Relaxed structures from a DFT study of Ce on Pb's site in Pb2ZrTiO6 (R3m)

They can include metastable forms and reference structures, such as a clean host or a free molecule. Learned potentials proposed many of the starting structures, and made any amorphous part.

A periodic cell (CeO36Pb11Ti6Zr6, charge +2), relaxed in r2SCAN:
60
Lattice="5.7339 -6.621 -4.7477 -2.867 8.2762 -4.7477 5.7339 6.621 4.7477" pbc="T T T"
O 4.27 2.35 -7.702
Ti 2.874 1.647 -6.239
O 2.885 3.32 -5.381
O 5.756 -1.677 -5.285
O 4.305 0.849 -5.305
O 4.317 5.833 -5.28
O 1.376 5.841 -5.217
O 7.251 6 -5.242
Pb 5.694 3.266 -4.776
Ce -2.599 8.128 -4.673
Zr 5.701 0.002 -3.867
Zr 2.869 4.944 -3.881
Zr 8.6 4.886 -3.874
O 7.411 8.962 -3.085
O 7.209 -0.913 -2.863
O 5.789 1.75 -2.864
O 4.394 4.047 -2.899
O 8.724 6.73 -2.931
O 1.566 8.995 -2.876
O 4.312 8.959 -2.866
O 4.173 -0.855 -2.804
O 1.418 4.002 -2.816
O 7.1 4.089 -2.827
O 2.92 6.661 -2.816
Pb 5.921 -3.223 -2.482
Pb 8.579 1.617 -2.451
Pb 5.629 6.586 -2.498
Pb 2.816 1.726 -2.444
Pb 0.055 6.556 -2.434
Ti 2.924 -1.664 -1.513
Ti 8.66 -1.631 -1.483
Ti -0.012 3.281 -1.465
Ti 5.745 3.299 -1.499
Ti 2.866 8.283 -1.509
O 2.577 0.015 -0.56
O 8.557 0.048 -0.61
O 4.267 2.443 -0.596
O 10.001 2.482 -0.58
O 5.708 4.954 -0.578
O 7.174 7.468 -0.597
O 2.918 9.97 -0.591
O 1.319 2.357 -0.469
O 7.14 2.492 -0.493
O 1.465 7.432 -0.532
O 4.29 7.44 -0.546
O 4.187 12.621 -0.536
Pb 5.883 -0.015 -0.052
Pb 8.54 4.964 -0.06
Pb 2.833 5.058 -0.066
Pb 5.747 9.878 -0.004
Zr 5.714 6.617 0.832
Zr 2.991 1.694 0.882
Zr 8.653 1.656 0.875
O 7.184 5.671 1.854
O 4.203 5.756 1.889
O 5.747 8.328 1.919
O 4.438 10.727 1.862
O 2.831 3.38 1.959
O 8.553 3.37 1.975
Pb 5.844 3.422 2.278

A periodic cell (CeO36Pb11Ti6Zr6, atomic moments summing to 1.8 μB), relaxed in r2SCAN:
60
Lattice="5.7339 -6.621 -4.7477 -2.867 8.2762 -4.7477 5.7339 6.621 4.7477" pbc="T T T"
O 1.61 2.574 -7.651
O 4.311 2.23 -7.631
Ti 2.873 1.657 -6.324
O 5.931 -1.7 -5.258
O 4.205 0.635 -5.288
O 3.009 3.321 -5.327
O 7.068 5.664 -5.274
O 4.215 5.969 -5.266
O 1.28 5.65 -5.233
Pb 2.859 -1.572 -4.831
Pb 0.055 3.277 -4.792
Pb 5.731 3.309 -4.802
Zr 5.718 -0.002 -3.883
Zr 2.859 4.944 -3.873
Zr 8.609 4.928 -3.881
O 1.577 -0.728 -2.858
O 5.554 1.748 -2.876
O 7.177 3.921 -2.858
O -1.246 4.234 -2.865
O 4.471 4.219 -2.867
O 8.404 6.72 -2.913
O 4.314 8.836 -2.895
O 1.584 9.159 -2.859
O 4.3 -1.029 -2.819
O 7.351 -0.695 -2.841
O 1.477 3.867 -2.826
O 2.679 6.679 -2.836
Pb 8.577 1.642 -2.471
Pb 2.853 1.656 -2.476
Pb 0.027 6.633 -2.454
Pb 5.723 6.615 -2.482
Pb 5.743 -3.288 -2.448
Ti 2.867 -1.654 -1.514
Ti 8.608 -1.666 -1.501
Ti -0.016 3.298 -1.495
Ti 5.718 3.288 -1.507
Ti 2.86 8.282 -1.515
O 8.917 -0.002 -0.556
O 7.064 2.28 -0.564
O 4.21 2.594 -0.552
O 7.08 7.543 -0.559
O 3.051 9.937 -0.578
O 4.089 12.688 -0.565
O 2.92 -0.01 -0.548
O 1.262 2.197 -0.518
O 9.962 2.585 -0.532
O 5.883 4.92 -0.542
O 4.193 7.291 -0.54
O 1.372 7.576 -0.528
Pb 2.858 5.009 -0.066
Pb 5.718 -0.02 -0.048
Zr 5.729 6.614 0.825
Zr 2.868 1.66 0.862
Zr 8.591 1.675 0.866
O 2.653 3.404 1.893
O 8.382 3.381 1.937
O 4.352 5.566 1.934
O 5.55 8.309 1.931
Pb 5.749 3.347 2.274
Ce 5.734 6.614 4.633

A periodic cell (CeO36Pb11Ti6Zr6, charge +1, atomic moments summing to 1 μB), relaxed in r2SCAN:
60
Lattice="5.7339 -6.621 -4.7477 -2.867 8.2762 -4.7477 5.7339 6.621 4.7477" pbc="T T T"
O 4.281 2.235 -7.653
O 1.637 2.568 -7.674
Ti 2.872 1.649 -6.292
O 5.918 -1.706 -5.262
O 4.205 0.667 -5.31
O 2.997 3.305 -5.334
O 7.068 5.664 -5.28
O 4.222 5.963 -5.275
O 1.283 5.666 -5.24
Pb 0.04 3.273 -4.787
Pb 5.739 3.303 -4.794
Zr 5.729 -0.006 -3.869
Zr 2.864 4.942 -3.862
Zr 8.609 4.936 -3.867
O 1.58 -0.733 -2.866
O 5.561 1.746 -2.876
O -1.245 4.227 -2.859
O 4.465 4.208 -2.865
O 8.4 6.736 -2.927
O 4.311 8.847 -2.885
O 1.572 9.15 -2.853
O 4.286 -1.022 -2.829
O 7.349 -0.699 -2.834
O 1.467 3.877 -2.824
O 7.173 3.932 -2.849
O 2.683 6.68 -2.837
Pb 5.746 -3.295 -2.457
Pb 8.574 1.64 -2.474
Pb 2.864 1.659 -2.474
Pb 0.033 6.634 -2.467
Pb 5.722 6.606 -2.495
Ti 2.865 -1.651 -1.496
Ti 8.614 -1.671 -1.49
Ti -0.02 3.295 -1.484
Ti 5.724 3.286 -1.496
Ti 2.864 8.278 -1.5
O 2.922 -0.01 -0.551
O 8.927 -0.009 -0.553
O 7.069 2.293 -0.556
O 4.203 2.587 -0.559
O 7.095 7.564 -0.577
O 3.038 9.935 -0.572
O 4.096 12.696 -0.567
O 1.249 2.197 -0.521
O 9.97 2.591 -0.536
O 5.875 4.92 -0.545
O 4.2 7.306 -0.541
O 1.374 7.565 -0.535
Pb 2.861 5.004 -0.066
Pb 8.586 5.02 -0.071
Pb 5.718 -0.019 -0.045
Zr 5.727 6.61 0.835
Zr 2.872 1.658 0.877
Zr 8.588 1.667 0.88
O 2.656 3.406 1.893
O 8.391 3.387 1.934
O 4.354 5.573 1.936
O 5.551 8.315 1.927
Pb 5.746 3.345 2.272
Ce 5.736 6.609 4.594

A periodic cell (CeO36Pb11Ti6Zr6, charge +2), relaxed in r2SCAN:
60
Lattice="5.7339 -6.621 -4.7477 -2.867 8.2762 -4.7477 5.7339 6.621 4.7477" pbc="T T T"
O 3.031 0.045 -7.581
O 4.139 2.563 -7.599
Ti 2.868 1.644 -6.256
O 5.55 -1.694 -5.257
O 4.33 0.973 -5.27
O 2.669 3.297 -5.289
O 7.26 5.926 -5.298
O 1.532 6.006 -5.338
O 4.425 5.627 -5.231
Pb 2.899 -1.579 -4.875
Pb 5.694 3.294 -4.849
Zr 5.795 -0.011 -3.895
Zr 8.583 4.928 -3.858
Zr 2.819 5.001 -3.88
O 3.141 -3.145 -2.879
O 3.988 -0.448 -2.911
O 0.511 1.75 -2.892
O 5.693 1.737 -2.855
O 6.912 4.185 -2.877
O 1.178 4.347 -2.875
O 1.456 8.919 -2.879
O 7.16 8.902 -2.863
O 7.129 -1 -2.766
O 4.042 3.71 -2.837
O 3.06 6.705 -2.815
O 4.204 9.179 -2.828
Pb 8.654 1.625 -2.462
Pb -0.007 6.643 -2.49
Pb 5.716 6.746 -2.489
Pb 5.75 -3.341 -2.436
Ce 3.044 1.629 -2.375
Ti 2.83 -1.681 -1.517
Ti 8.587 -1.649 -1.464
Ti 0.045 3.317 -1.521
Ti 5.785 3.322 -1.511
Ti 2.876 8.301 -1.486
O 2.7 0.103 -0.667
O 4.328 2.28 -0.613
O 10.171 2.279 -0.61
O 1.617 2.648 -0.647
O 2.706 9.954 -0.581
O 8.478 -0.026 -0.493
O 7.195 2.585 -0.542
O 5.498 4.922 -0.546
O 7.273 7.284 -0.542
O 1.493 7.374 -0.519
O 4.37 7.621 -0.493
O 4.42 12.32 -0.502
Pb 5.783 0.017 -0.053
Pb 2.934 4.973 -0.069
Pb 5.736 9.914 -0.091
Zr 2.858 1.656 0.906
Zr 8.619 1.696 0.876
Zr 5.767 6.613 0.873
O 3.064 3.432 1.869
O 7.154 5.557 1.886
O 4.147 5.963 1.929
O 4.264 10.439 1.87
Pb 5.662 3.324 2.291
Pb 5.685 6.574 4.667

A periodic cell (CeO36Pb11Ti6Zr6), relaxed in r2SCAN:
60
Lattice="5.7339 -6.621 -4.7477 -2.867 8.2762 -4.7477 5.7339 6.621 4.7477" pbc="T T T"
O 3.019 0.058 -7.583
O 4.135 2.561 -7.589
Ti 2.902 1.641 -6.256
O 5.555 -1.671 -5.286
O 4.434 5.592 -5.255
O 1.552 5.945 -5.341
O 7.276 5.917 -5.295
O 4.333 0.958 -5.245
O 2.69 3.269 -5.246
Pb 2.92 -1.625 -4.853
Pb 5.753 3.314 -4.837
Zr 5.794 -0.036 -3.896
Zr 8.601 4.933 -3.871
Zr 2.869 5 -3.891
O 3.118 -3.176 -2.891
O 4.042 -0.561 -2.913
O 5.73 1.731 -2.868
O 0.388 1.752 -2.893
O 6.973 4.195 -2.867
O 1.235 4.302 -2.865
O 7.149 8.89 -2.851
O 7.133 -1.039 -2.768
O 4.157 3.818 -2.828
O 3.032 6.717 -2.829
O 1.457 8.93 -2.849
O 4.182 9.189 -2.833
Ce 2.989 1.629 -2.502
Pb 0.048 6.586 -2.462
Pb 5.779 6.71 -2.453
Pb 5.749 -3.335 -2.441
Pb 8.649 1.681 -2.437
Ti 2.841 -1.664 -1.516
Ti 8.604 -1.65 -1.492
Ti 0.083 3.27 -1.541
Ti 5.717 3.291 -1.537
Ti 2.881 8.284 -1.513
O 2.759 0.034 -0.588
O 10.162 2.27 -0.596
O 7.231 2.55 -0.57
O 1.583 2.648 -0.561
O 2.706 9.954 -0.571
O 8.488 -0.047 -0.49
O 4.378 2.289 -0.535
O 5.517 4.935 -0.525
O 1.503 7.342 -0.522
O 7.273 7.286 -0.525
O 4.385 7.603 -0.514
O 4.429 12.297 -0.508
Pb 5.75 0.049 -0.066
Pb 2.953 4.948 -0.075
Pb 5.749 9.926 -0.089
Zr 2.862 1.635 0.85
Zr 8.605 1.688 0.855
Zr 5.762 6.595 0.867
O 3.096 3.413 1.873
O 7.179 5.607 1.913
O 4.143 5.935 1.931
O 4.28 10.472 1.872
Pb 5.657 3.286 2.289
Pb 5.681 6.58 4.68

A periodic cell (CeO36Pb11Ti6Zr6, atomic moments summing to 1.8 μB), relaxed in r2SCAN:
60
Lattice="5.7339 -6.621 -4.7477 -2.867 8.2762 -4.7477 5.7339 6.621 4.7477" pbc="T T T"
O 4.13 2.591 -7.583
Ti 2.903 1.633 -6.268
O 5.547 -1.686 -5.268
O 4.347 0.947 -5.258
O 4.432 5.605 -5.255
O 7.269 5.922 -5.292
O 1.547 5.953 -5.329
O 2.681 3.265 -5.219
Pb 2.916 -1.617 -4.844
Pb 5.774 3.296 -4.844
Zr 5.796 -0.03 -3.892
Zr 8.614 4.932 -3.879
Zr 2.879 4.983 -3.886
O 3.091 -3.178 -2.886
O 4.048 -0.567 -2.896
O 5.752 1.733 -2.865
O 0.389 1.755 -2.893
O 6.957 4.211 -2.879
O 1.444 8.917 -2.866
O 7.136 -1.036 -2.778
O 4.165 3.818 -2.809
O 1.238 4.306 -2.848
O 3.04 6.712 -2.833
O 8.741 6.681 -2.842
O 7.15 8.901 -2.835
O 4.162 9.21 -2.846
Ce 2.951 1.617 -2.539
Pb 0.066 6.613 -2.457
Pb 5.793 6.676 -2.456
Pb 5.759 -3.339 -2.432
Pb 8.644 1.663 -2.438
Ti 2.857 -1.664 -1.507
Ti 8.615 -1.661 -1.491
Ti 0.057 3.299 -1.53
Ti 5.743 3.294 -1.53
Ti 2.899 8.272 -1.518
O 2.713 0.035 -0.589
O 4.368 2.299 -0.565
O 10.157 2.274 -0.585
O 1.58 2.624 -0.605
O 7.228 2.563 -0.56
O 2.692 9.955 -0.572
O 8.472 -0.036 -0.499
O 5.526 4.945 -0.53
O 1.498 7.341 -0.527
O 7.28 7.278 -0.507
O 4.392 7.618 -0.509
O 4.421 12.29 -0.51
Pb 5.77 0.033 -0.07
Pb 2.949 4.949 -0.07
Pb 5.758 9.921 -0.094
Zr 2.87 1.634 0.854
Zr 8.617 1.678 0.862
Zr 5.758 6.597 0.864
O 3.07 3.414 1.866
O 7.176 5.617 1.916
O 4.135 5.937 1.922
O 4.281 10.466 1.879
Pb 5.689 3.279 2.296
Pb 5.695 6.586 4.674

A periodic cell (CeO36Pb11Ti6Zr6, charge +1, atomic moments summing to 1 μB), relaxed in r2SCAN:
60
Lattice="5.7339 -6.621 -4.7477 -2.867 8.2762 -4.7477 5.7339 6.621 4.7477" pbc="T T T"
O 3.025 0.07 -7.586
O 4.137 2.571 -7.589
Ti 2.875 1.651 -6.249
O 5.554 -1.679 -5.279
O 4.345 0.972 -5.265
O 2.692 3.277 -5.253
O 4.419 5.624 -5.255
O 7.251 5.922 -5.297
O 1.525 5.959 -5.326
Pb 2.898 -1.614 -4.832
Pb 5.717 3.316 -4.823
Zr 5.777 -0.01 -3.875
Zr 8.587 4.94 -3.857
Zr 2.851 4.999 -3.868
O 3.103 -3.169 -2.884
O 4.042 -0.552 -2.902
O 5.794 1.743 -2.857
O 0.387 1.752 -2.893
O 4.166 3.808 -2.852
O 6.952 4.214 -2.868
O 1.242 4.281 -2.851
O 1.444 8.911 -2.867
O 7.138 -1.027 -2.791
O 3.064 6.718 -2.829
O 7.156 8.911 -2.842
O 4.167 9.196 -2.843
Ce 2.913 1.635 -2.533
Pb 0.016 6.65 -2.465
Pb 5.74 6.694 -2.467
Pb 5.735 -3.336 -2.435
Pb 8.621 1.651 -2.445
Ti 2.844 -1.651 -1.495
Ti 8.592 -1.654 -1.476
Ti 0.032 3.309 -1.506
Ti 5.732 3.296 -1.503
Ti 2.874 8.295 -1.493
O 2.708 0.041 -0.599
O 4.354 2.323 -0.58
O 10.144 2.3 -0.594
O 1.55 2.626 -0.594
O 7.206 2.578 -0.552
O 5.525 4.947 -0.551
O 2.714 9.948 -0.574
O 8.465 -0.026 -0.509
O 1.506 7.345 -0.539
O 7.286 7.297 -0.511
O 4.38 7.62 -0.518
O 4.401 12.31 -0.525
Pb 5.754 0.035 -0.064
Pb 2.913 4.96 -0.062
Pb 5.723 9.937 -0.077
Zr 2.864 1.651 0.868
Zr 8.608 1.684 0.879
Zr 5.739 6.607 0.872
O 3.064 3.42 1.873
O 7.163 5.608 1.9
O 4.132 5.935 1.917
O 4.28 10.483 1.871
Pb 5.688 3.32 2.303
Pb 5.708 6.59 4.681

A periodic cell (CeO36Pb11Ti6Zr6, charge +2), relaxed in r2SCAN:
60
Lattice="5.7339 -6.621 -4.7477 -2.867 8.2762 -4.7477 5.7339 6.621 4.7477" pbc="T T T"
O 4.269 2.309 -7.636
Ti 2.809 1.692 -6.279
O 5.932 -1.649 -5.347
O 4.152 0.679 -5.323
O 3.031 3.318 -5.311
O 1.283 5.714 -5.26
O 7.043 5.679 -5.287
O 4.202 5.942 -5.299
Pb 2.863 -1.554 -4.86
Pb 5.658 3.364 -4.853
Zr 5.721 -0.007 -3.913
Zr 2.848 5.006 -3.876
Zr 8.553 4.975 -3.884
O 4.293 -1.034 -2.899
O 1.729 -0.342 -2.89
O 5.178 1.725 -2.889
O 1.622 3.677 -2.87
O 7.138 3.882 -2.868
O -1.206 4.335 -2.904
O 4.442 4.265 -2.88
O 8.414 6.731 -2.883
O 4.307 8.936 -2.872
O 1.591 9.237 -2.863
O 7.271 9.241 -2.858
O 7.3 -0.664 -2.841
O 2.68 6.719 -2.812
Pb 5.764 -3.284 -2.469
Pb 8.616 1.619 -2.504
Pb -0.137 6.66 -2.517
Pb 5.651 6.767 -2.521
Ce 2.884 1.712 -2.378
Ti 2.868 -1.639 -1.515
Ti 8.589 -1.621 -1.492
Ti -0.04 3.328 -1.541
Ti 5.735 3.392 -1.522
Ti 2.803 8.299 -1.498
O 3.066 0.123 -0.654
O 1.358 2.28 -0.659
O 4.084 2.663 -0.653
O 6.98 2.326 -0.583
O 9.961 2.67 -0.565
O 4.202 7.372 -0.556
O 7.06 7.639 -0.565
O 3.049 9.983 -0.577
O 4.19 12.669 -0.584
O 8.712 0.024 -0.536
O 5.85 4.945 -0.493
O 1.344 7.672 -0.488
Pb 5.755 0.029 -0.089
Pb 2.862 5.011 -0.087
Pb 5.662 9.929 -0.137
Zr 2.849 1.682 0.899
Zr 8.571 1.735 0.852
Zr 5.692 6.664 0.851
O 5.463 8.424 1.841
O 2.643 3.453 1.862
O 8.307 3.511 1.863
O 4.297 5.66 1.928
Pb 5.705 3.307 2.285
Pb 5.68 6.625 4.65

A periodic cell (CeO36Pb11Ti6Zr6, charge +2), relaxed in r2SCAN:
60
Lattice="5.7339 -6.621 -4.7477 -2.867 8.2762 -4.7477 5.7339 6.621 4.7477" pbc="T T T"
O 4.129 2.553 -7.584
Ti 2.873 1.635 -6.254
O 5.561 -1.678 -5.286
O 2.641 3.31 -5.312
O 7.253 5.903 -5.324
O 1.517 5.98 -5.343
O 4.247 0.97 -5.188
O 4.42 5.618 -5.242
Pb 2.94 -1.576 -4.888
Pb 5.725 3.289 -4.88
Zr 5.843 -0.047 -3.925
Zr 8.58 4.949 -3.871
Zr 2.84 4.974 -3.908
O 3.106 -3.15 -2.884
O 4.062 -0.518 -2.904
O 5.623 1.706 -2.853
O 0.278 1.773 -2.905
O 6.905 4.156 -2.909
O 1.162 4.328 -2.902
O 7.141 8.919 -2.884
O 1.465 8.962 -2.901
O 7.156 -1.009 -2.773
O 4.057 3.72 -2.839
O 2.942 6.695 -2.836
O 8.684 6.682 -2.827
O 4.205 9.121 -2.846
Pb 5.7 -3.358 -2.451
Pb 8.738 1.658 -2.485
Pb 0.087 6.558 -2.521
Pb 5.746 6.804 -2.508
Ce 3.214 1.575 -2.408
Ti 2.812 -1.686 -1.522
Ti 8.577 -1.638 -1.485
Ti 0.071 3.273 -1.541
Ti 5.811 3.337 -1.522
Ti 2.877 8.298 -1.508
O 2.779 0.094 -0.67
O 1.614 2.614 -0.683
O 4.349 2.293 -0.615
O 10.165 2.303 -0.59
O 7.216 2.575 -0.579
O 7.207 7.323 -0.566
O 2.716 9.956 -0.6
O 8.521 -0.036 -0.504
O 5.511 4.901 -0.533
O 1.452 7.404 -0.547
O 4.325 7.571 -0.524
O 4.411 12.351 -0.485
Pb 5.747 -0.015 -0.068
Pb 2.988 4.952 -0.098
Pb 5.722 9.917 -0.098
Zr 2.827 1.634 0.882
Zr 8.591 1.703 0.855
Zr 5.776 6.612 0.861
O 3.077 3.414 1.842
O 7.202 5.64 1.888
O 4.157 5.917 1.907
O 4.23 10.494 1.886
Pb 5.591 3.304 2.271
Pb 5.648 6.575 4.665

A periodic cell (CeO36Pb11Ti6Zr6, charge +1, atomic moments summing to 1 μB), relaxed in r2SCAN:
60
Lattice="5.7339 -6.621 -4.7477 -2.867 8.2762 -4.7477 5.7339 6.621 4.7477" pbc="T T T"
O 4.116 2.6 -7.558
Ti 2.88 1.677 -6.238
O 5.542 -1.633 -5.31
O 2.638 3.323 -5.263
O 4.39 5.657 -5.274
O 7.231 5.939 -5.288
O 1.513 5.984 -5.321
O 4.242 1.009 -5.154
Pb 2.897 -1.578 -4.829
Pb 5.726 3.324 -4.816
Zr 5.782 0.003 -3.888
Zr 2.868 5.014 -3.878
Zr 8.579 4.972 -3.863
O 3.061 -3.142 -2.87
O 4.095 -0.581 -2.872
O 0.383 1.807 -2.905
O 5.786 1.753 -2.853
O 4.163 3.834 -2.855
O 6.953 4.213 -2.873
O 1.203 4.37 -2.868
O 7.136 8.932 -2.868
O 1.484 9.039 -2.881
O 7.158 -1 -2.812
O 8.718 6.711 -2.821
O 2.962 6.756 -2.837
O 4.187 9.188 -2.831
Ce 2.928 1.597 -2.549
Pb 0.084 6.563 -2.5
Pb 5.78 6.765 -2.469
Pb 5.724 -3.284 -2.432
Pb 8.579 1.725 -2.448
Ti 2.825 -1.651 -1.494
Ti 8.586 -1.606 -1.477
Ti 0.019 3.311 -1.519
Ti 5.711 3.331 -1.501
Ti 2.87 8.304 -1.497
O 2.741 0.071 -0.589
O 10.14 2.335 -0.591
O 4.338 2.367 -0.583
O 7.197 2.592 -0.564
O 1.541 2.657 -0.6
O 7.212 7.343 -0.558
O 1.46 7.404 -0.559
O 2.706 9.979 -0.579
O 8.471 0 -0.513
O 5.534 4.961 -0.525
O 4.34 7.622 -0.507
O 4.399 12.363 -0.485
Pb 5.715 0.048 -0.066
Pb 11.395 -0.025 -0.056
Pb 2.922 4.944 -0.062
Pb 5.727 9.95 -0.093
Zr 2.828 1.65 0.865
Zr 8.58 1.718 0.872
Zr 5.729 6.63 0.88
O 3.073 3.442 1.859
O 7.225 5.739 1.9
O 4.148 5.943 1.939
O 4.259 10.506 1.871
Pb 5.582 3.249 2.276

A periodic cell (CeO36Pb11Ti6Zr6), relaxed in r2SCAN:
60
Lattice="5.7339 -6.621 -4.7477 -2.867 8.2762 -4.7477 5.7339 6.621 4.7477" pbc="T T T"
O 4.084 2.589 -7.59
Ti 2.862 1.646 -6.272
O 5.541 -1.706 -5.289
O 4.298 0.951 -5.25
O 4.36 5.59 -5.278
O 1.488 5.949 -5.323
O 7.19 5.911 -5.279
O 2.621 3.248 -5.232
Pb 5.752 3.328 -4.856
Zr 5.727 -0.024 -3.919
Zr 8.61 4.924 -3.899
Zr 2.846 4.969 -3.892
O 4.035 -0.62 -2.883
O 5.799 1.727 -2.868
O 0.399 1.756 -2.94
O 6.913 4.247 -2.906
O 1.197 4.307 -2.876
O 3.036 6.711 -2.857
O 8.724 6.68 -2.866
O 1.393 8.872 -2.863
O 4.103 9.246 -2.861
O 7.089 -1.028 -2.815
O 4.116 3.783 -2.842
O 7.114 8.882 -2.844
Pb 5.869 -3.306 -2.472
Ce 2.89 1.58 -2.513
Pb 8.555 1.63 -2.461
Pb 0.042 6.628 -2.499
Pb 5.811 6.601 -2.502
Ti 2.877 -1.643 -1.55
Ti 0.005 3.293 -1.555
Ti 8.633 -1.676 -1.518
Ti 5.685 3.25 -1.548
Ti 2.865 8.261 -1.519
O 2.614 0.022 -0.56
O 10.124 2.272 -0.607
O 1.548 2.612 -0.629
O 7.198 2.574 -0.584
O 5.509 4.953 -0.562
O 1.484 7.304 -0.562
O 7.241 7.264 -0.565
O 2.644 9.931 -0.583
O 4.322 12.272 -0.574
O 8.374 -0.034 -0.523
O 4.333 2.334 -0.53
O 4.343 7.624 -0.52
Pb 5.799 -0.009 -0.078
Pb 2.873 4.915 -0.09
Pb 8.576 4.967 -0.123
Pb 5.755 9.911 -0.128
Zr 2.876 1.624 0.838
Zr 8.633 1.658 0.841
Zr 5.7 6.584 0.825
O 8.668 3.428 1.849
O 2.909 3.404 1.883
O 7.164 5.689 1.877
O 4.098 5.924 1.923
O 4.247 10.47 1.873
Pb 5.846 3.233 2.266
Pb 5.753 6.565 4.668

A periodic cell (CeO36Pb11Ti6Zr6), relaxed in r2SCAN:
60
Lattice="5.7339 -6.621 -4.7477 -2.867 8.2762 -4.7477 5.7339 6.621 4.7477" pbc="T T T"
O 3.001 0.1 -7.553
O 4.237 2.519 -7.587
Pb 3.147 4.842 -7.202
Ti 2.9 1.636 -6.219
O 5.856 -1.664 -5.265
O 4.438 0.858 -5.325
O 4.347 5.785 -5.278
O 3.015 3.299 -5.211
O 1.449 5.834 -5.247
O 7.176 5.804 -5.22
O 1.673 0.856 -5.052
Pb 5.774 3.335 -4.801
Pb -2.7 8.234 -4.77
Zr 5.749 -0.012 -3.866
Zr 2.879 4.986 -3.894
Zr 8.663 4.954 -3.855
O 0.177 1.747 -2.856
O 5.645 1.791 -2.883
O -1.22 4.119 -2.858
O 7.243 -0.825 -2.791
O 4.134 -0.694 -2.846
O 1.555 3.961 -2.788
O 7.185 4.062 -2.822
O 4.491 4.207 -2.847
O 3.065 6.732 -2.826
O 1.548 9.012 -2.804
O 4.232 9.178 -2.847
O 7.267 9.067 -2.719
Ce 2.731 1.547 -2.525
Pb 5.632 6.475 -2.505
Pb 8.577 1.612 -2.394
Pb -0.021 6.669 -2.426
Ti 8.694 -1.667 -1.476
Ti 2.943 -1.636 -1.502
Ti 0.055 3.282 -1.513
Ti 5.735 3.264 -1.529
Ti 2.907 8.277 -1.485
O 7.172 2.423 -0.563
O 10.081 2.441 -0.559
O 4.28 2.507 -0.574
O 4.444 7.538 -0.554
O 4.302 12.428 -0.565
O 2.769 0.023 -0.504
O 8.55 -0.007 -0.474
O 1.491 2.464 -0.515
O 5.852 4.987 -0.529
O 1.557 7.432 -0.492
O 2.961 9.951 -0.535
Pb 5.954 0.01 -0.05
Pb 8.504 4.97 -0.068
Pb 5.729 9.873 -0.066
Pb 2.737 4.932 -0.048
Zr 2.978 1.64 0.856
Zr 8.722 1.654 0.905
Zr 5.699 6.574 0.871
O 2.806 3.429 1.906
O 8.539 3.457 1.871
O 7.273 5.862 1.945
O 4.212 5.814 1.972
Pb 5.959 3.225 2.304

A periodic cell (CeO78Pb25Ti13Zr13, charge +2), relaxed in r2SCAN:
130
Lattice="11.4679 -3.3105 4.7477 8.6009 1.6552 -9.4954 2.867 8.2762 9.4954" pbc="T T T"
O 9.881 2.602 -7.603
Ti 8.603 1.661 -6.252
O 7.283 0.673 -5.307
O 12.95 0.765 -5.268
O 10.107 0.991 -5.308
O 8.427 3.28 -5.275
Pb 11.475 3.241 -4.839
Zr 11.492 -0.006 -3.872
Zr 17.22 0.01 -3.862
Zr 8.594 4.979 -3.868
O 18.641 -1.005 -2.852
O 15.593 -0.707 -2.862
O 9.726 -0.431 -2.877
O 6.267 1.732 -2.872
O 11.517 1.75 -2.866
O 17.315 1.767 -2.854
O 12.66 4.218 -2.863
O 6.982 4.277 -2.88
O 12.877 -0.999 -2.82
O 9.817 3.708 -2.824
Pb 14.431 1.599 -2.44
Ce 8.695 1.659 -2.354
Pb 11.491 6.72 -2.446
Ti 14.346 -1.659 -1.473
Ti 5.76 3.337 -1.507
Ti 11.519 3.312 -1.501
Ti 17.215 3.33 -1.48
O 8.417 0.114 -0.656
O 14.209 0.003 -0.552
O 4.462 2.317 -0.571
O 10.065 2.272 -0.617
O 15.831 2.378 -0.553
O 7.378 2.631 -0.646
O 18.698 2.59 -0.555
O 11.271 4.93 -0.563
O 12.967 7.324 -0.569
O 10.106 7.584 -0.557
O 15.856 -2.333 -0.521
O 2.721 -0.011 -0.534
O 12.919 2.576 -0.524
O 17.088 4.975 -0.543
Pb 17.266 0.007 -0.074
Pb 5.714 0.005 -0.042
Pb 11.515 0.02 -0.046
Pb 8.611 4.989 -0.046
Pb 14.365 4.962 -0.006
Zr 14.373 1.64 0.905
Zr 2.881 1.674 0.883
Zr 8.607 1.668 0.936
Zr 11.475 6.613 0.882
Zr 17.198 6.642 0.9
O 11.639 -1.554 1.908
O 4.299 0.65 1.899
O 15.803 0.553 1.888
O 10.063 0.659 1.891
O 7.003 0.908 1.88
O 12.778 0.896 1.905
O 3.034 3.424 1.893
O 8.753 3.429 1.891
O 14.496 3.391 1.904
O 20.228 3.402 1.898
O 7.183 5.64 1.92
O 12.911 5.598 1.889
O 18.644 5.615 1.888
O 9.881 5.905 1.908
O 15.614 5.865 1.901
O 11.649 8.376 1.871
Pb 8.6 -1.653 2.319
Pb 14.263 -1.626 2.301
Pb 5.72 3.336 2.326
Pb 11.507 3.331 2.319
Pb 17.236 3.361 2.304
Pb 8.622 8.253 2.306
Pb 14.325 8.301 2.296
Ti 5.737 0.006 3.266
Ti 11.469 0.028 3.271
Ti 8.594 4.971 3.272
Ti 14.347 4.972 3.279
Ti 20.078 4.978 3.262
O 10.107 -0.917 4.203
O 7.227 -0.699 4.196
O 12.989 -0.693 4.195
O 17.117 1.622 4.216
O 5.589 1.672 4.196
O 11.359 1.667 4.217
O 7.236 4.036 4.22
O 12.981 4.017 4.202
O 18.704 4.051 4.2
O 4.371 4.281 4.2
O 10.109 4.272 4.207
O 15.835 4.25 4.207
O 8.49 6.629 4.211
O 14.178 6.619 4.225
O 19.929 6.635 4.189
Pb 8.602 1.683 4.731
Pb 14.315 1.695 4.72
Pb 5.737 6.621 4.716
Pb 11.421 6.646 4.652
Pb 17.23 6.625 4.724
Zr 5.705 3.3 5.646
Zr 17.218 3.316 5.645
Zr 8.61 8.277 5.639
Zr 11.465 3.346 5.651
O 12.906 2.312 6.646
O 9.884 2.572 6.645
O 15.611 2.589 6.649
O 5.887 5.064 6.634
O 11.697 5.13 6.639
O 17.36 5.08 6.645
O 10.035 7.248 6.622
O 4.294 7.268 6.639
O 7.171 2.34 6.653
O 7.025 7.553 6.663
Pb 11.492 0.022 7.042
Pb 14.387 4.915 7.047
Pb 8.511 4.969 7.044
Ti 14.334 1.657 8.023
Ti 5.727 6.64 8.011
Ti 11.448 6.606 7.982
O 14.188 3.32 8.944
O 7.221 5.901 8.947
O 12.976 5.997 8.925
O 12.983 0.693 8.964
O 10.127 5.74 8.973
O 15.863 5.676 8.963
Pb 11.455 3.32 9.471
Zr 14.327 4.998 10.372
O 12.742 4.226 11.372
O 8.725 6.718 11.422
Pb 14.35 4.97 14.204
